Relaxed structures: TaIr

In TaIr, one Ta atom in 12 (site 1 of 2) was replaced by Ca, In or Sb. All runs used one cell of 24 atoms, in which the atoms and the lattice relaxed.

Ca substituting for Ta (site 1 of 2) in TaIr (Pmma), 1 in 12, relaxed in r2SCAN:
{"group": "Amm2", "cell": {"a": 13.818, "b": 5.784, "c": 9.673}, "sites": [["Ca", "2a", 0, 0, 0.0309], ["Ir", "4d", 0, 0.2468, 0.2766], ["Ir", "4e", 0.5, 0.2481, 0.2238], ["Ir", "8f", 0.1739, 0.2464, 0.592], ["Ir", "8f", 0.332, 0.2495, 0.4056], ["Ta", "2a", 0, 0, 0.5571], ["Ta", "2b", 0.5, 0, 0.4687], ["Ta", "2b", 0.5, 0, 0.9652], ["Ta", "4c", 0.1609, 0, 0.3419], ["Ta", "4c", 0.169, 0, 0.8377], ["Ta", "4c", 0.3372, 0, 0.1597], ["Ta", "4c", 0.3394, 0, 0.6544]]}

Ca substituting for Ta (site 1 of 2) in TaIr (Pmma), 1 in 12, relaxed in PBEsol:
{"group": "Amm2", "cell": {"a": 13.733, "b": 5.75, "c": 9.636}, "sites": [["Ca", "2a", 0, 0, 0.0286], ["Ir", "4d", 0, 0.2477, 0.2742], ["Ir", "4e", 0.5, 0.2486, 0.227], ["Ir", "8f", 0.1732, 0.2467, 0.5901], ["Ir", "8f", 0.3323, 0.2498, 0.4075], ["Ta", "2a", 0, 0, 0.55], ["Ta", "2b", 0.5, 0, 0.4722], ["Ta", "2b", 0.5, 0, 0.9706], ["Ta", "4c", 0.1616, 0, 0.3394], ["Ta", "4c", 0.1689, 0, 0.8353], ["Ta", "4c", 0.3364, 0, 0.1617], ["Ta", "4c", 0.3387, 0, 0.6565]]}

In substituting for Ta (site 1 of 2) in TaIr (Pmma), 1 in 12, relaxed in r2SCAN:
{"group": "Amm2", "cell": {"a": 13.806, "b": 5.744, "c": 9.657}, "sites": [["In", "2a", 0, 0, 0.0321], ["Ir", "4d", 0, 0.248, 0.2759], ["Ir", "4e", 0.5, 0.2495, 0.7261], ["Ir", "8f", 0.1703, 0.2471, 0.5901], ["Ir", "8f", 0.3311, 0.2494, 0.9078], ["Ta", "2a", 0, 0, 0.544], ["Ta", "2b", 0.5, 0, 0.4692], ["Ta", "2b", 0.5, 0, 0.9702], ["Ta", "4c", 0.1659, 0, 0.8405], ["Ta", "4c", 0.1661, 0, 0.3383], ["Ta", "4c", 0.3375, 0, 0.6558], ["Ta", "4c", 0.338, 0, 0.16]]}

In substituting for Ta (site 1 of 2) in TaIr (Pmma), 1 in 12, relaxed in PBEsol:
{"group": "Amm2", "cell": {"a": 13.738, "b": 5.714, "c": 9.621}, "sites": [["In", "2a", 0, 0, 0.0289], ["Ir", "4d", 0, 0.2482, 0.2734], ["Ir", "4e", 0.5, 0.2495, 0.7287], ["Ir", "8f", 0.1702, 0.2473, 0.5892], ["Ir", "8f", 0.3315, 0.2492, 0.909], ["Ta", "2a", 0, 0, 0.5387], ["Ta", "2b", 0.5, 0, 0.4728], ["Ta", "2b", 0.5, 0, 0.9738], ["Ta", "4c", 0.1662, 0, 0.3372], ["Ta", "4c", 0.1664, 0, 0.8383], ["Ta", "4c", 0.3372, 0, 0.1619], ["Ta", "4c", 0.3375, 0, 0.657]]}

Sb substituting for Ta (site 1 of 2) in TaIr (Pmma), 1 in 12, relaxed in r2SCAN:
{"group": "Amm2", "cell": {"a": 13.786, "b": 5.727, "c": 9.696}, "sites": [["Ir", "4d", 0, 0.2492, 0.2684], ["Ir", "4e", 0.5, 0.249, 0.7286], ["Ir", "8f", 0.1709, 0.2467, 0.59], ["Ir", "8f", 0.3321, 0.2488, 0.9108], ["Sb", "2a", 0, 0, 0.0348], ["Ta", "2a", 0, 0, 0.5201], ["Ta", "2b", 0.5, 0, 0.4715], ["Ta", "2b", 0.5, 0, 0.9745], ["Ta", "4c", 0.1641, 0, 0.8389], ["Ta", "4c", 0.1688, 0, 0.3383], ["Ta", "4c", 0.3363, 0, 0.6596], ["Ta", "4c", 0.3367, 0, 0.1641]]}

Sb substituting for Ta (site 1 of 2) in TaIr (Pmma), 1 in 12, relaxed in PBEsol:
{"group": "Amm2", "cell": {"a": 13.722, "b": 5.698, "c": 9.659}, "sites": [["Ir", "4d", 0, 0.2493, 0.2666], ["Ir", "4e", 0.5, 0.2495, 0.7307], ["Ir", "8f", 0.1709, 0.2466, 0.5895], ["Ir", "8f", 0.3322, 0.249, 0.9115], ["Sb", "2a", 0, 0, 0.0307], ["Ta", "2a", 0, 0, 0.5183], ["Ta", "2b", 0.5, 0, 0.4747], ["Ta", "2b", 0.5, 0, 0.9773], ["Ta", "4c", 0.1649, 0, 0.8372], ["Ta", "4c", 0.1684, 0, 0.3375], ["Ta", "4c", 0.3362, 0, 0.1648], ["Ta", "4c", 0.3365, 0, 0.6606]]}
